Triclinic Li3AgV2F12 from first principles

The starting structure is that of Li2MnF6 (P-3), with Mn replaced by V, and the Li on one of its sites replaced by Ag.

VASP relaxed the atoms and the lattice in PBE+U, with PBE PAW potentials (Li_sv, F, V_pv, Ag), a 520 eV cutoff, Gaussian smearing of 0.05 eV, U = 3.25 eV on V d and 5×5×3 k-points along the computed cell's own vectors. r2SCAN was run once at that geometry, with no U, from the same starting spins. The spins are collinear and spin–orbit coupling is left out, so no moment has an orbital part. An atom's moment is the part within a sphere round it, so the atoms' moments needn't add up to the cell's. In a test, such moments on V to Ni lay typically 0.2 to 0.4 μB from measured ordered moments. In a test, a search of spin orders like the one below ended with antiparallel spins for three in four known antiferromagnets, and with parallel ones for seven in eight ferromagnets.

Computing times, on virtual CPUs of a shared server
Method | k-points | Work | Runs | Total CPU time
PBE+U (VASP) | 5×5×3 | 1 cell of 18 atoms, relaxed | 22 | 27 h
r2SCAN (VASP) | 5×5×3 | 1 cell of 18 atoms, fixed geometry | 1 | 5.2 h
A total includes any relaxation, mostly from another method's geometry, and further runs for band edges, spin states, other properties or references, whose cells and meshes can differ.

The PBE+U formation energy is against the pure elements, each relaxed by the same method but with no U on V. It includes the fitted corrections of Wang et al. (2021) that the Materials Project uses: −0.462 eV for each F and −1.700 eV for each V. In a test on known compounds, such values lay typically 0.05 eV per atom from measured enthalpies, and over 0.18 in one case of ten. It doesn't show whether the crystal is stable against other compounds.

The crystal is triclinic, P1 (No. 1), with a = 5.152 Å, b = 5.171 Å, c = 9.708 Å, α = 90.4°, β = 90.1°, γ = 119.4°. These and the sites are of the conventional cell, and the computed one has 18 atoms.

Element | Site | Position | Spin moment in PBE+U (μB) | Spin moment in r2SCAN (μB)
Li | 1a | 0.3139, 0.6625, 0.2274 | 0.00 | 0.00
Li | 1a | 0.0186, 0.0324, 0.9983 | 0.00 | 0.00
Li | 1a | 0.6655, 0.3152, 0.7704 | 0.00 | 0.00
F | 1a | 0.3725, 0.9765, 0.6575 | 0.00 | 0.01
F | 1a | 0.3425, 0.0238, 0.1238 | 0.01 | 0.01
F | 1a | 0.9620, 0.3216, 0.1227 | 0.00 | 0.01
F | 1a | 0.0172, 0.3761, 0.6588 | 0.00 | 0.01
F | 1a | 0.3342, 0.3488, 0.8751 | 0.01 | 0.02
F | 1a | 0.3746, 0.3723, 0.3402 | 0.01 | 0.01
F | 1a | 0.6142, 0.6241, 0.6597 | −0.02 | −0.02
F | 1a | 0.6621, 0.6321, 0.1255 | −0.02 | −0.02
F | 1a | 0.9754, 0.6163, 0.3406 | 0.00 | 0.01
F | 1a | 0.0434, 0.6696, 0.8736 | −0.02 | −0.02
F | 1a | 0.6546, 0.9641, 0.8743 | 0.00 | 0.01
F | 1a | 0.6272, 0.0245, 0.3380 | −0.02 | −0.02
V | 1a | 0.3387, 0.6613, 0.7686 | 0.99 | 0.98
V | 1a | 0.6571, 0.3321, 0.2299 | 0.99 | 0.98
Ag | 1a | 0.0066, 0.0025, 0.4992 | −0.02 | −0.03

Net spin moment of the 18-atom cell: PBE+U gives 2.00 μB, r2SCAN gives 2.00 μB
Formation energy: PBE+U gives −2.936 eV/atom
Volume: PBE+U gives 12.51 Å³ per atom

In PBE+U the state given has parallel spins, and a gap at the computed k-points. Its spins started with sizes of 3 μB on V. The crystal was first relaxed from a start with parallel spins, and one other pattern of signs was then tried at that geometry. The first state was taken further. The other had antiparallel spins that cancel, and lay 20 meV per atom of V above it. An order that wasn't tried may lie lower. While the symmetry was kept, the lowest of these states had partly filled d levels and no gap. So it was relaxed again with no symmetry, which lets the d orbitals fill otherwise. That lowered it by 50 meV per atom, and gave the structure and values here. The orders weren't compared again. Any distortions of under 0.02 Å were then averaged out. The crystal started in the space group P-3 and ended in P1. That change may belong to this one state at 0 K, and need not be seen in a sample.